Relaxed structures: Hf2Mo2C3

One point defect at a time was put into Hf2Mo2C3: C vacancy (site 1 of 3); Mo vacancy (6-fold site); Hf vacancy (3-fold site). The perfect cell has 28 atoms. Its lattice was held, and the atoms relaxed.

Hf2Mo2C3 (R3m), relaxed in r2SCAN (VASP):
{"group": "R3m", "cell": {"a": 3.143, "c": 30.632}, "sites": [["C", "3a", 0, 0, 0.0024], ["C", "3a", 0, 0, 0.2456], ["C", "3a", 0, 0, 0.7504], ["Hf", "3a", 0, 0, 0.125], ["Hf", "3a", 0, 0, 0.624], ["Mo", "3a", 0, 0, 0.3777], ["Mo", "3a", 0, 0, 0.8749]]}

A neutral C vacancy (site 1 of 3) in Hf2Mo2C3 (R3m), 28-atom cell, relaxed in r2SCAN (VASP):
{"group": "R3m", "cell": {"a": 6.286, "c": 30.632}, "sites": [["C", "3a", 0, 0, 0.2476], ["C", "3a", 0, 0, 0.9982], ["C", "9b", 0.0032, 0.5016, 0.9984], ["C", "9b", 0.0041, 0.5021, 0.2495], ["C", "9b", 0.1669, 0.3338, 0.0891], ["Hf", "3a", 0, 0, 0.3787], ["Hf", "3a", 0, 0, 0.8778], ["Hf", "9b", 0.1669, 0.3337, 0.2068], ["Hf", "9b", 0.1702, 0.3403, 0.7076], ["Mo", "3a", 0, 0, 0.1241], ["Mo", "3a", 0, 0, 0.6222], ["Mo", "9b", 0.1764, 0.3529, 0.9568], ["Mo", "9b", 0.1822, 0.3643, 0.4573]]}

A neutral C vacancy (site 1 of 3) in Hf2Mo2C3 (R3m), 28-atom cell, relaxed in PBEsol (VASP):
{"group": "R3m", "cell": {"a": 6.247, "c": 30.395}, "sites": [["C", "3a", 0, 0, 0.0022], ["C", "3a", 0, 0, 0.7519], ["C", "9b", 0.0011, 0.5005, 0.2439], ["C", "9b", 0.1679, 0.3358, 0.3352], ["C", "9b", 0.1683, 0.3366, 0.0837], ["Hf", "3a", 0, 0, 0.1232], ["Hf", "3a", 0, 0, 0.6218], ["Hf", "9b", 0.0005, 0.5003, 0.1264], ["Hf", "9b", 0.0068, 0.5034, 0.6255], ["Mo", "3a", 0, 0, 0.3773], ["Mo", "3a", 0, 0, 0.8757], ["Mo", "9b", 0.0142, 0.5071, 0.3768], ["Mo", "9b", 0.0273, 0.5137, 0.876]]}

A neutral Mo vacancy (6-fold site) in Hf2Mo2C3 (R3m), 28-atom cell, relaxed in r2SCAN (VASP):
{"group": "R3m", "cell": {"a": 6.286, "c": 30.632}, "sites": [["C", "3a", 0, 0, 0.2554], ["C", "3a", 0, 0, 0.4977], ["C", "3a", 0, 0, 0.7502], ["C", "9b", 0.0014, 0.5007, 0.2549], ["C", "9b", 0.0092, 0.5046, 0.4972], ["C", "9b", 0.1732, 0.3465, 0.0815], ["Hf", "3a", 0, 0, 0.3724], ["Hf", "3a", 0, 0, 0.8777], ["Hf", "9b", 0.0008, 0.5004, 0.873], ["Hf", "9b", 0.1694, 0.3389, 0.7108], ["Mo", "3a", 0, 0, 0.6253], ["Mo", "9b", 0.1675, 0.335, 0.9572], ["Mo", "9b", 0.1705, 0.341, 0.4583]]}

A neutral Mo vacancy (6-fold site) in Hf2Mo2C3 (R3m), 28-atom cell, relaxed in PBEsol (VASP):
{"group": "R3m", "cell": {"a": 6.247, "c": 30.395}, "sites": [["C", "3a", 0, 0, 0.2499], ["C", "3a", 0, 0, 0.5025], ["C", "3a", 0, 0, 0.7445], ["C", "9b", 0.0119, 0.506, 0.2512], ["C", "9b", 0.1674, 0.3347, 0.0782], ["C", "9b", 0.1704, 0.3408, 0.8364], ["Hf", "3a", 0, 0, 0.1227], ["Hf", "3a", 0, 0, 0.6278], ["Hf", "9b", 0.0055, 0.5027, 0.6229], ["Hf", "9b", 0.167, 0.3341, 0.4601], ["Mo", "3a", 0, 0, 0.3748], ["Mo", "9b", 0.001, 0.5005, 0.376], ["Mo", "9b", 0.0057, 0.5029, 0.8753]]}

A neutral Hf vacancy (3-fold site) in Hf2Mo2C3 (R3m), 28-atom cell, relaxed in r2SCAN (VASP):
{"group": "R3m", "cell": {"a": 6.286, "c": 30.632}, "sites": [["C", "3a", 0, 0, 0.2505], ["C", "3a", 0, 0, 0.756], ["C", "3a", 0, 0, 0.999], ["C", "9b", 0.1695, 0.339, 0.3307], ["C", "9b", 0.1696, 0.3392, 0.5808], ["C", "9b", 0.1704, 0.3409, 0.088], ["Hf", "3a", 0, 0, 0.3727], ["Hf", "9b", 0.001, 0.5005, 0.8758], ["Hf", "9b", 0.167, 0.3339, 0.7099], ["Mo", "3a", 0, 0, 0.1253], ["Mo", "3a", 0, 0, 0.6277], ["Mo", "9b", 0.0273, 0.5136, 0.6209], ["Mo", "9b", 0.1673, 0.3346, 0.4587]]}

A neutral Hf vacancy (3-fold site) in Hf2Mo2C3 (R3m), 28-atom cell, relaxed in PBEsol (VASP):
{"group": "R3m", "cell": {"a": 6.247, "c": 30.395}, "sites": [["C", "3a", 0, 0, 0.0015], ["C", "3a", 0, 0, 0.2434], ["C", "3a", 0, 0, 0.7494], ["C", "9b", 0.004, 0.502, 0.0029], ["C", "9b", 0.0066, 0.5033, 0.245], ["C", "9b", 0.0071, 0.5035, 0.7525], ["Hf", "3a", 0, 0, 0.6267], ["Hf", "9b", 0.1667, 0.3334, 0.9569], ["Hf", "9b", 0.167, 0.3341, 0.458], ["Mo", "3a", 0, 0, 0.3733], ["Mo", "3a", 0, 0, 0.875], ["Mo", "9b", 0.1671, 0.3342, 0.2078], ["Mo", "9b", 0.1772, 0.3544, 0.712]]}
